Crystal record: LaYOs4 (F-43m)

This crystal was built from UOs2 (Fd-3m) by replacing U by Y, then making a 1 + 1 superlattice of Y and La (001) planes.

Method
The geometry is from PBEsol (our DFT code, 420 eV cutoff) under symmetry constraints. Values from the hybrid HSE06 (our DFT code) and the machine-learned potential PET-MAD-S 1.6 follow a separate relaxation.

Computing times, on virtual CPUs of a shared AMD EPYC server
Method | k-points | One run
PBEsol (our DFT code) | 9×9×9 | 27 s on 1 CPU
v2-sregTM (VASP) | 9×9×9 | not given
r2SCAN (our DFT code) | 9×9×9 | 28 s on 1 CPU
HISS (our DFT code) | 9×9×9 | 96 s on 8 CPUs
HSE06 (our DFT code) | 9×9×9 | 88 s on 8 CPUs
PET-MAD-S 1.6 | n/a | 1 s on 1 CPU
One run is the wall time to compute the 6-atom cell from scratch, at fixed geometry with those k-points, plus any analysis of its bands, orbitals and charges, which differs between methods.

HSE06 tends to make a metal's bands too wide and its moments too large, so a GGA is often nearer to measurement. The density of states is a broadened average over interpolated bands, and can be 20% or more from the value at the Fermi level itself.

Structure
The crystal is cubic (F-43m). Its primitive cell in JSON:
{"lattice_angstrom": [[5.366, 0.0, 0.0], [0.0, 5.366, 0.0], [-2.683, 2.683, 3.7944]], "species": ["Os", "Os", "Os", "Os", "La", "Y"], "fractional": [[0.8747, 0.8747, 0.7494], [0.3759, 0.8747, 0.2506], [0.8747, 0.3759, 0.7494], [0.8747, 0.8747, 0.2506], [0.25, 0.25, 0.5], [0.5, 0.5, 0.0]]}

Properties
Property | Method and value
Formation energy (eV/atom) | PBEsol gives −0.075, HSE06 gives −0.062, PET-MAD-S 1.6 gives −0.155
Volume per atom (Å³) | PBEsol gives 18.21, HSE06 gives 18.38, PET-MAD-S 1.6 gives 18.60
Bulk modulus (GPa) | PBEsol gives 212
Density of states within 0.4 eV of E_F (states/eV per atom) | PBEsol gives 1.12, HSE06 gives 0.79
Shear modulus (GPa) | PBEsol gives 13

It has no band gap in PBEsol, and the states at the Fermi level are mainly Os d. It has none in HISS or HSE06 either.

Stability
At 0 K, PBEsol finds no imaginary vibration at the zone centre, though local-orbital PBEsol in the program CP2K finds a vibration that is very soft or unstable.